Relaxed structures: CsSrBr3

Hydrostatic pressure was applied to CsSrBr3. The atoms and the lattice relaxed at each pressure.

CsSrBr3 (P1), unstable to distortion according to a learned potential, relaxed in PBE (GPAW):
5
Lattice="6.0265 -0.0042 -0.0036 0.0015 6.0266 0.0003 0.0021 0.0019 6.0264" pbc="T T T"
Cs 0.011 0.055 0.025
Br 3.11 0.007 3.009
Br 0.08 2.993 2.993
Sr 3.09 3.022 3.01
Br 3.118 3.021 6.022

CsSrBr3 (P1), at 1 GPa, relaxed in PBE (GPAW):
5
Lattice="5.9216 -0.0038 -0.0033 0.0019 5.9217 0.0001 0.0024 0.0017 5.9215" pbc="T T T"
Cs 0.03 0.041 0.019
Br 0.076 2.949 2.944
Br 3.051 0.009 2.958
Sr 3.034 2.972 2.959
Br 3.055 2.97 5.919

CsSrBr3 (P1), at 2 GPa, relaxed in PBE (GPAW):
5
Lattice="5.8377 -0.0021 -0.0019 0.0035 5.8377 -0.0011 0.0037 0.0006 5.8377" pbc="T T T"
Cs 0.065 0.016 0.003
Br 2.995 2.937 -0.001
Br 2.993 0.011 2.923
Br 0.073 2.918 2.91
Sr 2.991 2.93 2.918

CsSrBr3 (P1), at 4 GPa, relaxed in PBE (GPAW):
5
Lattice="5.708 -0.0023 -0.0023 0.0031 5.7083 -0.0007 0.0032 0.0008 5.7082" pbc="T T T"
Cs 0.069 0.011 0
Br 2.928 2.886 -0.001
Br 0.071 2.844 2.84
Br 2.922 0.011 2.866
Sr 2.925 2.865 2.853
